Computed properties of MnRhPtIn (F-43m)

MnRhPtIn was built from MnCoPtAl (F-43m) by replacing Co by Rh, then replacing Al by In.

Method
r2SCAN: meta-GGA DFT (our DFT code), gave the structure
HSE06: hybrid DFT (our DFT code), relaxed for itself
PBEsol: plane-wave DFT (our DFT code), relaxed for itself

Computing times, on virtual CPUs of a shared Intel Xeon server
Method | k-points | One run
r2SCAN (our DFT code) | 10×10×10 | 77 s on 1 CPU
PBEsol (our DFT code) | 10×10×10 | 52 s on 1 CPU
rSCAN (VASP) | 10×10×10 | not given
r2SCAN-L (VASP) | 10×10×10 | not given
HSE06 (our DFT code) | 8×8×8 | 74 s on 6 CPUs
RPA@PBEsol (VASP) | n/a | not given
PBEsol+DMFT (w2dynamics) | 16×16×16 | not given
One run is the wall time to compute the 4-atom cell from scratch, at fixed geometry with those k-points, plus any analysis of its bands, orbitals and charges, which differs between methods. The RPA's time for a cell covers about twenty starts of its program, on the primitive cell and several k-meshes, which count as one run. DMFT's k-points and times are for primitive cells, which can have fewer atoms, and one run covers its bands and all the iterations of its loop.

A machine-learned potential finds that this structure, once disturbed, distorts and gains at least 18 meV per atom. The formation energy's elemental references include antiferromagnetic fcc Mn. The Fermi velocity is from interpolated bands, which at times puts it 10 to 20% too low. HSE06 tends to make a metal's bands too wide and its moments too large, so a GGA is often nearer to measurement. The density of states is a broadened average over interpolated bands, and can be 20% or more from the value at the Fermi level itself. Bulk MnRhPtIn was computed with parallel spins. At its relaxed geometry under PBEsol, one antiparallel start ends about 25 meV per magnetic atom higher, and no other order was tried.

Structure
Cubic, F-43m (No. 216), with a = 6.320 Å
In 4b (0, 0, 1/2)
Mn 4a (0, 0, 0)
Rh 4c (1/4, 1/4, 1/4)
Pt 4d (1/4, 1/4, 3/4)

Properties
Property | Method and value
Formation energy (eV/atom) | r2SCAN gives −0.588, HSE06 gives −0.733, PBEsol gives −0.315
Spin moment per atom (μB) | r2SCAN gives 1.25, HSE06 gives 1.29, PBEsol gives 1.15
Volume per atom (Å³) | r2SCAN gives 15.78, HSE06 gives 15.92, PBEsol gives 15.36
Density of states at E_F (states/eV per atom) | r2SCAN gives 0.29, HSE06 gives 0.21, PBEsol gives 0.58
Highest phonon at Γ (cm⁻¹) | r2SCAN gives 201, HSE06 gives 205, PBEsol gives 202
Mean Fermi velocity (10⁵ m/s) | r2SCAN gives 7.3, PBEsol gives 4.5

It has no band gap in r2SCAN. It has none in HSE06 either. Dynamical mean-field theory (PBEsol+DMFT in w2dynamics; U = 6 eV and J = 0.76 eV on Mn d; U = 4.5 eV and J = 0.67 eV on Rh d) describes the paramagnet at 600 K. Such results depend on U and J. The paramagnet is a bad metal, in which d electrons of Mn scatter too strongly to form quasiparticles, so it has no mass enhancement. It has unscreened d moments of up to 4.0 μB.

Stability
At 0 K, r2SCAN finds no imaginary vibration at the zone centre, though PBEsol finds it unstable against strain. The RPA's numerical error is about 5 meV per atom in a crystal with a clear gap and 15 in one without (40 in a magnetic metal), or at times three times that, so it doesn't resolve smaller differences. Its formation energies count from magnetic elements whose own energies can be 0.1 to 0.2 eV per atom off. In RPA@PBEsol (VASP), at the r2SCAN geometry and so with some strain energy, this crystal's formation energy from the elements is −0.526 eV/atom.